Relaxed structures: Y3Zr2N4

In Y3Zr2N4, one Zr atom in 8 was replaced by Nb, Sn or W. All runs used one cell of 36 atoms, in which the atoms and the lattice relaxed.

Y3Zr2N4 (P-3m1), relaxed in r2SCAN+rVV10:
{"group": "P-3m1", "cell": {"a": 3.35, "c": 14.006}, "sites": [["N", "2c", 0, 0, 0.2839], ["N", "2d", "1/3", "2/3", 0.1028], ["Y", "1a", 0, 0, 0], ["Y", "2d", "1/3", "2/3", 0.3848], ["Zr", "2d", "1/3", "2/3", 0.8039]]}

Y3Zr2N4 (P-3m1), relaxed in HSE06:
{"group": "P-3m1", "cell": {"a": 3.344, "c": 13.988}, "sites": [["N", "2c", 0, 0, 0.2838], ["N", "2d", "1/3", "2/3", 0.1027], ["Y", "1a", 0, 0, 0], ["Y", "2d", "1/3", "2/3", 0.3838], ["Zr", "2d", "1/3", "2/3", 0.804]]}

Y3Zr2N4 (P-3m1), relaxed in HSE03:
{"group": "P-3m1", "cell": {"a": 3.345, "c": 14.0}, "sites": [["N", "2c", 0, 0, 0.2837], ["N", "2d", "1/3", "2/3", 0.1027], ["Y", "1a", 0, 0, 0], ["Y", "2d", "1/3", "2/3", 0.3837], ["Zr", "2d", "1/3", "2/3", 0.8041]]}

Nb substituting for Zr in Y3Zr2N4 (P-3m1), 1 in 8, relaxed in r2SCAN:
{"group": "P3m1", "cell": {"a": 6.703, "c": 13.997}, "sites": [["N", "1a", 0, 0, 0.102], ["N", "1b", "1/3", "2/3", 0.8967], ["N", "1c", "2/3", "1/3", 0.2839], ["N", "1c", "2/3", "1/3", 0.7169], ["N", "3d", 0.1658, 0.3316, 0.7177], ["N", "3d", 0.1668, 0.3336, 0.2837], ["N", "3d", 0.3326, 0.1663, 0.896], ["N", "3d", 0.5001, 0.0003, 0.1019], ["Nb", "1a", 0, 0, 0.8001], ["Y", "1a", 0, 0, 0.3846], ["Y", "1b", "1/3", "2/3", 0.618], ["Y", "1c", "2/3", "1/3", 0], ["Y", "3d", 0.0002, 0.5001, 0.3852], ["Y", "3d", 0.1658, 0.3315, 0.9988], ["Y", "3d", 0.3305, 0.1653, 0.617], ["Zr", "1b", "1/3", "2/3", 0.1957], ["Zr", "3d", 0.3335, 0.1667, 0.196], ["Zr", "3d", 0.5006, 0.0013, 0.8046]]}

Nb substituting for Zr in Y3Zr2N4 (P-3m1), 1 in 8, relaxed in PBEsol:
{"group": "P3m1", "cell": {"a": 6.636, "c": 13.906}, "sites": [["N", "1a", 0, 0, 0.1022], ["N", "1b", "1/3", "2/3", 0.8967], ["N", "1c", "2/3", "1/3", 0.2849], ["N", "1c", "2/3", "1/3", 0.7159], ["N", "3d", 0.165, 0.3301, 0.7169], ["N", "3d", 0.1668, 0.3335, 0.2847], ["N", "3d", 0.3307, 0.1654, 0.8956], ["N", "3d", 0.5002, 0.0005, 0.102], ["Nb", "1a", 0, 0, 0.8015], ["Y", "1a", 0, 0, 0.3841], ["Y", "1b", "1/3", "2/3", 0.6188], ["Y", "1c", "2/3", "1/3", 0.9996], ["Y", "3d", 0.0002, 0.5001, 0.3845], ["Y", "3d", 0.1659, 0.3319, 0.999], ["Y", "3d", 0.331, 0.1655, 0.6173], ["Zr", "1b", "1/3", "2/3", 0.1953], ["Zr", "3d", 0.3335, 0.1667, 0.1955], ["Zr", "3d", 0.5004, 0.0009, 0.8049]]}

Nb substituting for Zr in Y3Zr2N4 (P-3m1), 1 in 8, relaxed in r2SCAN+rVV10:
{"group": "P3m1", "cell": {"a": 6.686, "c": 13.96}, "sites": [["N", "1a", 0, 0, 0.1021], ["N", "1b", "1/3", "2/3", 0.8966], ["N", "1c", "2/3", "1/3", 0.2842], ["N", "1c", "2/3", "1/3", 0.7166], ["N", "3d", 0.1657, 0.3314, 0.7174], ["N", "3d", 0.1668, 0.3336, 0.284], ["N", "3d", 0.3323, 0.1661, 0.8959], ["N", "3d", 0.5002, 0.0003, 0.1019], ["Nb", "1a", 0, 0, 0.8002], ["Y", "1a", 0, 0, 0.385], ["Y", "1b", "1/3", "2/3", 0.6176], ["Y", "1c", "2/3", "1/3", 0.9999], ["Y", "3d", 0.0002, 0.5001, 0.3856], ["Y", "3d", 0.1658, 0.3316, 0.9988], ["Y", "3d", 0.3306, 0.1653, 0.6165], ["Zr", "1b", "1/3", "2/3", 0.1958], ["Zr", "3d", 0.3335, 0.1667, 0.196], ["Zr", "3d", 0.5006, 0.0012, 0.8045]]}

Nb substituting for Zr in Y3Zr2N4 (P-3m1), 1 in 8, relaxed in HSE06:
{"group": "P3m1", "cell": {"a": 6.675, "c": 13.937}, "sites": [["N", "1a", 0, 0, 0.102], ["N", "1b", "1/3", "2/3", 0.8965], ["N", "1c", "2/3", "1/3", 0.2841], ["N", "1c", "2/3", "1/3", 0.717], ["N", "3d", 0.1661, 0.3322, 0.7175], ["N", "3d", 0.1668, 0.3337, 0.284], ["N", "3d", 0.3328, 0.1664, 0.8959], ["N", "3d", 0.5001, 0.0002, 0.1019], ["Nb", "1a", 0, 0, 0.7996], ["Y", "1a", 0, 0, 0.3841], ["Y", "1b", "1/3", "2/3", 0.6185], ["Y", "1c", "2/3", "1/3", 0], ["Y", "3d", 0.0002, 0.5001, 0.3847], ["Y", "3d", 0.1657, 0.3314, 0.9987], ["Y", "3d", 0.3303, 0.1652, 0.6175], ["Zr", "1b", "1/3", "2/3", 0.1958], ["Zr", "3d", 0.3335, 0.1667, 0.1961], ["Zr", "3d", 0.5007, 0.0013, 0.8045]]}

Sn substituting for Zr in Y3Zr2N4 (P-3m1), 1 in 8, relaxed in r2SCAN:
{"group": "P3m1", "cell": {"a": 6.778, "c": 13.964}, "sites": [["N", "1a", 0, 0, 0.1025], ["N", "1b", "1/3", "2/3", 0.8979], ["N", "1c", "2/3", "1/3", 0.284], ["N", "1c", "2/3", "1/3", 0.7173], ["N", "3d", 0.1665, 0.3329, 0.2839], ["N", "3d", 0.183, 0.3661, 0.7129], ["N", "3d", 0.3368, 0.1684, 0.8973], ["N", "3d", 0.5002, 0.0005, 0.1023], ["Sn", "1a", 0, 0, 0.8073], ["Y", "1a", 0, 0, 0.3849], ["Y", "1b", "1/3", "2/3", 0.6083], ["Y", "1c", "2/3", "1/3", 0.0026], ["Y", "3d", 0.1673, 0.3346, 0.0009], ["Y", "3d", 0.3266, 0.1633, 0.6191], ["Y", "3d", 0.5001, 0.0001, 0.3838], ["Zr", "1b", "1/3", "2/3", 0.1965], ["Zr", "3d", 0.0054, 0.5027, 0.803], ["Zr", "3d", 0.3326, 0.1663, 0.1965]]}

Sn substituting for Zr in Y3Zr2N4 (P-3m1), 1 in 8, relaxed in PBEsol:
{"group": "P3m1", "cell": {"a": 6.71, "c": 13.869}, "sites": [["N", "1a", 0, 0, 0.1025], ["N", "1b", "1/3", "2/3", 0.8977], ["N", "1c", "2/3", "1/3", 0.2851], ["N", "1c", "2/3", "1/3", 0.7162], ["N", "3d", 0.1666, 0.3332, 0.2851], ["N", "3d", 0.1806, 0.3612, 0.7122], ["N", "3d", 0.3382, 0.1691, 0.8973], ["N", "3d", 0.5002, 0.0004, 0.1026], ["Sn", "1a", 0, 0, 0.8075], ["Y", "1a", 0, 0, 0.3842], ["Y", "1b", "1/3", "2/3", 0.6091], ["Y", "1c", "2/3", "1/3", 0.0029], ["Y", "3d", 0.1675, 0.3349, 0.0008], ["Y", "3d", 0.3279, 0.164, 0.6189], ["Y", "3d", 0.5001, 0.0003, 0.3833], ["Zr", "1b", "1/3", "2/3", 0.1959], ["Zr", "3d", 0.0036, 0.5018, 0.8034], ["Zr", "3d", 0.3325, 0.1662, 0.196]]}

Sn substituting for Zr in Y3Zr2N4 (P-3m1), 1 in 8, relaxed in r2SCAN+rVV10:
{"group": "P3m1", "cell": {"a": 6.759, "c": 13.926}, "sites": [["N", "1a", 0, 0, 0.1025], ["N", "1b", "1/3", "2/3", 0.8979], ["N", "1c", "2/3", "1/3", 0.2843], ["N", "1c", "2/3", "1/3", 0.7171], ["N", "3d", 0.1665, 0.3329, 0.2842], ["N", "3d", 0.182, 0.364, 0.7132], ["N", "3d", 0.3362, 0.1681, 0.897], ["N", "3d", 0.5003, 0.0006, 0.1023], ["Sn", "1a", 0, 0, 0.8068], ["Y", "1a", 0, 0, 0.3853], ["Y", "1b", "1/3", "2/3", 0.6082], ["Y", "1c", "2/3", "1/3", 0.0025], ["Y", "3d", 0.1673, 0.3346, 0.0008], ["Y", "3d", 0.3268, 0.1634, 0.6184], ["Y", "3d", 0.5001, 0.0001, 0.3843], ["Zr", "1b", "1/3", "2/3", 0.1965], ["Zr", "3d", 0.0048, 0.5024, 0.803], ["Zr", "3d", 0.3327, 0.1664, 0.1965]]}

Sn substituting for Zr in Y3Zr2N4 (P-3m1), 1 in 8, relaxed in HSE06:
{"group": "P3m1", "cell": {"a": 6.75, "c": 13.91}, "sites": [["N", "1a", 0, 0, 0.1021], ["N", "1b", "1/3", "2/3", 0.8978], ["N", "1c", "2/3", "1/3", 0.284], ["N", "1c", "2/3", "1/3", 0.7177], ["N", "3d", 0.1664, 0.3328, 0.2838], ["N", "3d", 0.1831, 0.3663, 0.7137], ["N", "3d", 0.3345, 0.1673, 0.8967], ["N", "3d", 0.5004, 0.0008, 0.1019], ["Sn", "1a", 0, 0, 0.8074], ["Y", "1a", 0, 0, 0.3839], ["Y", "1b", "1/3", "2/3", 0.6087], ["Y", "1c", "2/3", "1/3", 0.0028], ["Y", "3d", 0.1673, 0.3346, 0.0012], ["Y", "3d", 0.3262, 0.1631, 0.6199], ["Y", "3d", 0.5, 0.0001, 0.3831], ["Zr", "1b", "1/3", "2/3", 0.1966], ["Zr", "3d", 0.006, 0.503, 0.8028], ["Zr", "3d", 0.3327, 0.1663, 0.1965]]}

W substituting for Zr in Y3Zr2N4 (P-3m1), 1 in 8, relaxed in r2SCAN:
{"group": "P3m1", "cell": {"a": 6.696, "c": 13.958}, "sites": [["N", "1a", 0, 0, 0.1016], ["N", "1b", "1/3", "2/3", 0.8965], ["N", "1c", "2/3", "1/3", 0.2842], ["N", "1c", "2/3", "1/3", 0.7177], ["N", "3d", 0.1647, 0.3293, 0.7186], ["N", "3d", 0.1669, 0.3338, 0.2839], ["N", "3d", 0.3306, 0.1653, 0.8946], ["N", "3d", 0.5004, 0.0008, 0.1011], ["W", "1a", 0, 0, 0.7975], ["Y", "1a", 0, 0, 0.3848], ["Y", "1b", "1/3", "2/3", 0.6192], ["Y", "1c", "2/3", "1/3", 0.0005], ["Y", "3d", 0.0002, 0.5001, 0.3856], ["Y", "3d", 0.1655, 0.331, 0.9982], ["Y", "3d", 0.3289, 0.1644, 0.6179], ["Zr", "1b", "1/3", "2/3", 0.1955], ["Zr", "3d", 0.3333, 0.1667, 0.1959], ["Zr", "3d", 0.5011, 0.0022, 0.8049]]}

W substituting for Zr in Y3Zr2N4 (P-3m1), 1 in 8, relaxed in PBEsol:
{"group": "P3m1", "cell": {"a": 6.629, "c": 13.866}, "sites": [["N", "1a", 0, 0, 0.1018], ["N", "1b", "1/3", "2/3", 0.8965], ["N", "1c", "2/3", "1/3", 0.2853], ["N", "1c", "2/3", "1/3", 0.7163], ["N", "3d", 0.1634, 0.3268, 0.7181], ["N", "3d", 0.1669, 0.3338, 0.2849], ["N", "3d", 0.3275, 0.1638, 0.894], ["N", "3d", 0.5006, 0.0012, 0.1012], ["W", "1a", 0, 0, 0.7993], ["Y", "1a", 0, 0, 0.3844], ["Y", "1b", "1/3", "2/3", 0.6205], ["Y", "1c", "2/3", "1/3", 0.9999], ["Y", "3d", 0.0003, 0.5001, 0.3851], ["Y", "3d", 0.1658, 0.3315, 0.9986], ["Y", "3d", 0.3297, 0.1649, 0.6178], ["Zr", "1b", "1/3", "2/3", 0.1951], ["Zr", "3d", 0.3334, 0.1667, 0.1954], ["Zr", "3d", 0.5009, 0.0017, 0.8051]]}

W substituting for Zr in Y3Zr2N4 (P-3m1), 1 in 8, relaxed in r2SCAN+rVV10:
{"group": "P3m1", "cell": {"a": 6.679, "c": 13.922}, "sites": [["N", "1a", 0, 0, 0.1017], ["N", "1b", "1/3", "2/3", 0.8965], ["N", "1c", "2/3", "1/3", 0.2845], ["N", "1c", "2/3", "1/3", 0.7173], ["N", "3d", 0.1646, 0.3292, 0.7184], ["N", "3d", 0.1669, 0.3338, 0.2842], ["N", "3d", 0.3302, 0.1651, 0.8945], ["N", "3d", 0.5004, 0.0009, 0.1012], ["W", "1a", 0, 0, 0.7978], ["Y", "1a", 0, 0, 0.3852], ["Y", "1b", "1/3", "2/3", 0.6187], ["Y", "1c", "2/3", "1/3", 0.0003], ["Y", "3d", 0.0002, 0.5001, 0.3861], ["Y", "3d", 0.1655, 0.3311, 0.9983], ["Y", "3d", 0.329, 0.1645, 0.6174], ["Zr", "1b", "1/3", "2/3", 0.1956], ["Zr", "3d", 0.3334, 0.1667, 0.196], ["Zr", "3d", 0.501, 0.002, 0.8048]]}

W substituting for Zr in Y3Zr2N4 (P-3m1), 1 in 8, relaxed in HSE06:
{"group": "P3m1", "cell": {"a": 6.668, "c": 13.907}, "sites": [["N", "1a", 0, 0, 0.1016], ["N", "1b", "1/3", "2/3", 0.8967], ["N", "1c", "2/3", "1/3", 0.2844], ["N", "1c", "2/3", "1/3", 0.7179], ["N", "3d", 0.1661, 0.3322, 0.718], ["N", "3d", 0.1669, 0.3338, 0.2841], ["N", "3d", 0.3317, 0.1659, 0.8948], ["N", "3d", 0.5003, 0.0006, 0.1011], ["W", "1a", 0, 0, 0.7969], ["Y", "1a", 0, 0, 0.3842], ["Y", "1b", "1/3", "2/3", 0.6192], ["Y", "1c", "2/3", "1/3", 0.0008], ["Y", "3d", 0.0002, 0.5001, 0.385], ["Y", "3d", 0.1654, 0.3307, 0.9982], ["Y", "3d", 0.3281, 0.1641, 0.6187], ["Zr", "1b", "1/3", "2/3", 0.1956], ["Zr", "3d", 0.3333, 0.1666, 0.1961], ["Zr", "3d", 0.501, 0.002, 0.8049]]}

W substituting for Zr in Y3Zr2N4 (P-3m1), 1 in 8, relaxed in HSE03:
{"group": "P3m1", "cell": {"a": 6.669, "c": 13.919}, "sites": [["N", "1a", 0, 0, 0.1016], ["N", "1b", "1/3", "2/3", 0.8966], ["N", "1c", "2/3", "1/3", 0.2843], ["N", "1c", "2/3", "1/3", 0.7178], ["N", "3d", 0.1657, 0.3313, 0.7182], ["N", "3d", 0.1669, 0.3338, 0.284], ["N", "3d", 0.3313, 0.1656, 0.8947], ["N", "3d", 0.5003, 0.0007, 0.1011], ["W", "1a", 0, 0, 0.7974], ["Y", "1a", 0, 0, 0.3842], ["Y", "1b", "1/3", "2/3", 0.6195], ["Y", "1c", "2/3", "1/3", 0.0007], ["Y", "3d", 0.0002, 0.5001, 0.385], ["Y", "3d", 0.1654, 0.3308, 0.9982], ["Y", "3d", 0.3284, 0.1642, 0.6187], ["Zr", "1b", "1/3", "2/3", 0.1953], ["Zr", "3d", 0.3333, 0.1666, 0.1958], ["Zr", "3d", 0.501, 0.002, 0.8051]]}
